Relaxed structures: MgCdZn2O4

A uniaxial stress strained MgCdZn2O4 along [010]. Positive strain is tensile. Indices refer to the conventional cell of the ordered crystal (Pm). The atoms and the rest of the lattice relaxed, so that the only stress is the imposed one.

MgCdZn2O4 (Pm), +1.2% uniaxial strain along [010], relaxed in PBE (VASP):
{"group": "Pm", "cell": {"a": 5.424, "b": 3.401, "c": 5.838, "beta": 90.49}, "sites": [["Cd", "1a", 0.0035, 0, 0.3389], ["Mg", "1b", 0.5011, 0.5, 0.1606], ["O", "1a", 0.4156, 0, 0.3297], ["O", "1a", 0.8683, 0, 0.6932], ["O", "1b", 0.3737, 0.5, 0.8314], ["O", "1b", 0.8628, 0.5, 0.1429], ["Zn", "1a", 0.4961, 0, 0.6709], ["Zn", "1b", 0, 0.5, 0.8323]]}

MgCdZn2O4 (Pm), +2.4% uniaxial strain along [010], relaxed in PBE (VASP):
{"group": "Pm", "cell": {"a": 5.404, "b": 3.441, "c": 5.811, "beta": 90.47}, "sites": [["Cd", "1a", 0.0021, 0, 0.3378], ["Mg", "1b", 0.5004, 0.5, 0.1612], ["O", "1a", 0.4163, 0, 0.3282], ["O", "1a", 0.8693, 0, 0.6954], ["O", "1b", 0.3745, 0.5, 0.8297], ["O", "1b", 0.8638, 0.5, 0.1447], ["Zn", "1a", 0.4955, 0, 0.6715], ["Zn", "1b", 0.9993, 0.5, 0.8314]]}

MgCdZn2O4 (Pm), +3.6% uniaxial strain along [010], relaxed in PBE (VASP):
{"group": "Pm", "cell": {"a": 5.383, "b": 3.482, "c": 5.781, "beta": 90.47}, "sites": [["Cd", "1a", 0.0007, 0, 0.3368], ["Mg", "1b", 0.4996, 0.5, 0.1617], ["O", "1a", 0.417, 0, 0.3265], ["O", "1a", 0.8702, 0, 0.6978], ["O", "1b", 0.3752, 0.5, 0.8279], ["O", "1b", 0.8648, 0.5, 0.1466], ["Zn", "1a", 0.4949, 0, 0.672], ["Zn", "1b", 0.9987, 0.5, 0.8306]]}

MgCdZn2O4 (Pm), +3.6% uniaxial strain along [010], other dimensions held, relaxed in PBE (VASP):
{"group": "Pm", "cell": {"a": 5.442, "b": 3.482, "c": 5.867, "beta": 90.51}, "sites": [["Cd", "1a", 0.0009, 0, 0.3373], ["Mg", "1b", 0.5006, 0.5, 0.1614], ["O", "1a", 0.4157, 0, 0.3283], ["O", "1a", 0.8701, 0, 0.695], ["O", "1b", 0.3746, 0.5, 0.8297], ["O", "1b", 0.8645, 0.5, 0.145], ["Zn", "1a", 0.4959, 0, 0.6713], ["Zn", "1b", 0.9989, 0.5, 0.832]]}
